Relaxed structures: MgHg3Se4

A uniaxial stress strained MgHg3Se4 along [001]. Positive strain is tensile. Indices refer to the conventional cell of the ordered crystal (Pc). On the cubic axes of the simpler crystal in which Mg and Hg aren't told apart, [001] is of the type <211>. The atoms and the rest of the lattice relaxed, so that the only stress is the imposed one.

MgHg3Se4 (Pc), relaxed in BEEF-vdW (VASP):
{"group": "Pc", "cell": {"a": 7.664, "b": 8.849, "c": 7.676, "beta": 109.57}, "sites": [["Hg", "2a", 0.0022, 0.3692, 0.0006], ["Hg", "2a", 0.4973, 0.1214, 0.0001], ["Hg", "2a", 0.498, 0.3713, 0.4985], ["Mg", "2a", 0.003, 0.1238, 0.5017], ["Se", "2a", 0.1171, 0.1131, 0.8643], ["Se", "2a", 0.1196, 0.3679, 0.381], ["Se", "2a", 0.6225, 0.3747, 0.8758], ["Se", "2a", 0.6403, 0.1251, 0.3781]]}

MgHg3Se4 (Pc), -1% uniaxial strain along [001], relaxed in r2SCAN (VASP):
{"group": "Pc", "cell": {"a": 7.487, "b": 8.704, "c": 7.443, "beta": 108.93}, "sites": [["Hg", "2a", 0.0016, 0.3698, 0.0002], ["Hg", "2a", 0.4973, 0.1219, 0.9987], ["Hg", "2a", 0.4977, 0.3722, 0.4974], ["Mg", "2a", 0.0024, 0.1246, 0.5015], ["Se", "2a", 0.119, 0.115, 0.8675], ["Se", "2a", 0.1207, 0.3698, 0.3808], ["Se", "2a", 0.6234, 0.3746, 0.8761], ["Se", "2a", 0.6379, 0.1253, 0.3778]]}

MgHg3Se4 (Pc), -1% uniaxial strain along [001], relaxed in PBEsol (VASP):
{"group": "Pc", "cell": {"a": 7.444, "b": 8.658, "c": 7.406, "beta": 108.98}, "sites": [["Hg", "2a", 0.0003, 0.3699, 0.9999], ["Hg", "2a", 0.4973, 0.3726, 0.4973], ["Hg", "2a", 0.4986, 0.1221, 0.9986], ["Mg", "2a", 0.003, 0.1254, 0.502], ["Se", "2a", 0.1208, 0.1168, 0.87], ["Se", "2a", 0.1211, 0.3721, 0.3794], ["Se", "2a", 0.6232, 0.3748, 0.8756], ["Se", "2a", 0.6356, 0.1256, 0.3772]]}

MgHg3Se4 (Pc), -1% uniaxial strain along [001], relaxed in BEEF-vdW (VASP):
{"group": "Pc", "cell": {"a": 7.649, "b": 8.895, "c": 7.6, "beta": 108.93}, "sites": [["Hg", "2a", 0.0015, 0.3686, 0.0004], ["Hg", "2a", 0.4968, 0.1216, 0.9987], ["Hg", "2a", 0.4974, 0.3708, 0.4973], ["Mg", "2a", 0.0029, 0.1241, 0.5011], ["Se", "2a", 0.1176, 0.113, 0.8651], ["Se", "2a", 0.12, 0.3684, 0.3822], ["Se", "2a", 0.6229, 0.375, 0.8766], ["Se", "2a", 0.6408, 0.1249, 0.3786]]}

MgHg3Se4 (Pc), +1% uniaxial strain along [001], relaxed in r2SCAN (VASP):
{"group": "Pc", "cell": {"a": 7.511, "b": 8.617, "c": 7.594, "beta": 110.18}, "sites": [["Hg", "2a", 0.0027, 0.3706, 0.0009], ["Hg", "2a", 0.4984, 0.1219, 0.0018], ["Hg", "2a", 0.4989, 0.3727, 0.4994], ["Mg", "2a", 0.0032, 0.1241, 0.5026], ["Se", "2a", 0.1178, 0.1152, 0.8658], ["Se", "2a", 0.1197, 0.3692, 0.3781], ["Se", "2a", 0.6223, 0.3743, 0.8743], ["Se", "2a", 0.6369, 0.1252, 0.3769]]}

MgHg3Se4 (Pc), +1% uniaxial strain along [001], relaxed in PBEsol (VASP):
{"group": "Pc", "cell": {"a": 7.468, "b": 8.565, "c": 7.556, "beta": 110.2}, "sites": [["Hg", "2a", 0.0014, 0.371, 0.0006], ["Hg", "2a", 0.4984, 0.3729, 0.4994], ["Hg", "2a", 0.4998, 0.1221, 0.0014], ["Mg", "2a", 0.0039, 0.1248, 0.5038], ["Se", "2a", 0.1198, 0.117, 0.8687], ["Se", "2a", 0.1199, 0.3711, 0.3766], ["Se", "2a", 0.622, 0.3746, 0.8736], ["Se", "2a", 0.6348, 0.1256, 0.3759]]}

MgHg3Se4 (Pc), +1% uniaxial strain along [001], relaxed in BEEF-vdW (VASP):
{"group": "Pc", "cell": {"a": 7.675, "b": 8.804, "c": 7.753, "beta": 110.14}, "sites": [["Hg", "2a", 0.0027, 0.3698, 0.0008], ["Hg", "2a", 0.4978, 0.1214, 0.0015], ["Hg", "2a", 0.4986, 0.3716, 0.4998], ["Mg", "2a", 0.0033, 0.1234, 0.5022], ["Se", "2a", 0.1166, 0.1133, 0.8635], ["Se", "2a", 0.1191, 0.3674, 0.3797], ["Se", "2a", 0.622, 0.3745, 0.875], ["Se", "2a", 0.6398, 0.1251, 0.3776]]}

MgHg3Se4 (Pc), +2% uniaxial strain along [001], relaxed in r2SCAN (VASP):
{"group": "Pc", "cell": {"a": 7.52, "b": 8.576, "c": 7.669, "beta": 110.76}, "sites": [["Hg", "2a", 0.0031, 0.371, 0.0012], ["Hg", "2a", 0.4991, 0.1219, 0.0035], ["Hg", "2a", 0.4995, 0.3729, 0.5003], ["Mg", "2a", 0.0038, 0.1239, 0.5032], ["Se", "2a", 0.1172, 0.1153, 0.865], ["Se", "2a", 0.1191, 0.3689, 0.3768], ["Se", "2a", 0.6216, 0.3741, 0.8734], ["Se", "2a", 0.6366, 0.1251, 0.3765]]}

MgHg3Se4 (Pc), +2% uniaxial strain along [001], relaxed in PBEsol (VASP):
{"group": "Pc", "cell": {"a": 7.478, "b": 8.523, "c": 7.631, "beta": 110.79}, "sites": [["Hg", "2a", 0.0019, 0.3714, 0.001], ["Hg", "2a", 0.499, 0.3729, 0.5005], ["Hg", "2a", 0.5004, 0.1221, 0.0027], ["Mg", "2a", 0.0044, 0.1246, 0.5045], ["Se", "2a", 0.1192, 0.1171, 0.868], ["Se", "2a", 0.1194, 0.3708, 0.3753], ["Se", "2a", 0.6214, 0.3746, 0.8728], ["Se", "2a", 0.6343, 0.1255, 0.3752]]}

MgHg3Se4 (Pc), +2% uniaxial strain along [001], relaxed in BEEF-vdW (VASP):
{"group": "Pc", "cell": {"a": 7.685, "b": 8.764, "c": 7.83, "beta": 110.7}, "sites": [["Hg", "2a", 0.0027, 0.3708, 0.0005], ["Hg", "2a", 0.4985, 0.372, 0.4994], ["Hg", "2a", 0.499, 0.1213, 0.0031], ["Mg", "2a", 0.0044, 0.1229, 0.5041], ["Se", "2a", 0.1165, 0.1135, 0.8639], ["Se", "2a", 0.1182, 0.3667, 0.3784], ["Se", "2a", 0.6211, 0.3743, 0.8733], ["Se", "2a", 0.6398, 0.1251, 0.3773]]}

MgHg3Se4 (Pc), +2% uniaxial strain along [001], other dimensions held, relaxed in r2SCAN (VASP):
{"group": "Pc", "cell": {"a": 7.517, "b": 8.66, "c": 7.669, "beta": 109.93}, "sites": [["Hg", "2a", 0.0029, 0.371, 0.0017], ["Hg", "2a", 0.4994, 0.122, 0.0026], ["Hg", "2a", 0.4994, 0.3727, 0.5005], ["Mg", "2a", 0.0036, 0.1238, 0.5032], ["Se", "2a", 0.1176, 0.1157, 0.8654], ["Se", "2a", 0.1193, 0.3691, 0.3771], ["Se", "2a", 0.6217, 0.3744, 0.8735], ["Se", "2a", 0.6362, 0.1252, 0.376]]}

MgHg3Se4 (Pc), +2% uniaxial strain along [001], other dimensions held, relaxed in PBEsol (VASP):
{"group": "Pc", "cell": {"a": 7.474, "b": 8.611, "c": 7.631, "beta": 109.98}, "sites": [["Hg", "2a", 0.0018, 0.3715, 0.0014], ["Hg", "2a", 0.4991, 0.3729, 0.5006], ["Hg", "2a", 0.5006, 0.1222, 0.0021], ["Mg", "2a", 0.0041, 0.1245, 0.5042], ["Se", "2a", 0.1195, 0.1175, 0.8682], ["Se", "2a", 0.1196, 0.371, 0.3756], ["Se", "2a", 0.6215, 0.3747, 0.8729], ["Se", "2a", 0.6338, 0.1256, 0.3748]]}

MgHg3Se4 (Pc), +2% uniaxial strain along [001], other dimensions held, relaxed in BEEF-vdW (VASP):
{"group": "Pc", "cell": {"a": 7.68, "b": 8.848, "c": 7.83, "beta": 109.93}, "sites": [["Hg", "2a", 0.0026, 0.3704, 0.0012], ["Hg", "2a", 0.4985, 0.3716, 0.4997], ["Hg", "2a", 0.4993, 0.1214, 0.002], ["Mg", "2a", 0.004, 0.123, 0.504], ["Se", "2a", 0.1167, 0.1135, 0.8641], ["Se", "2a", 0.1183, 0.3669, 0.3789], ["Se", "2a", 0.6212, 0.3747, 0.8735], ["Se", "2a", 0.6395, 0.1252, 0.3766]]}
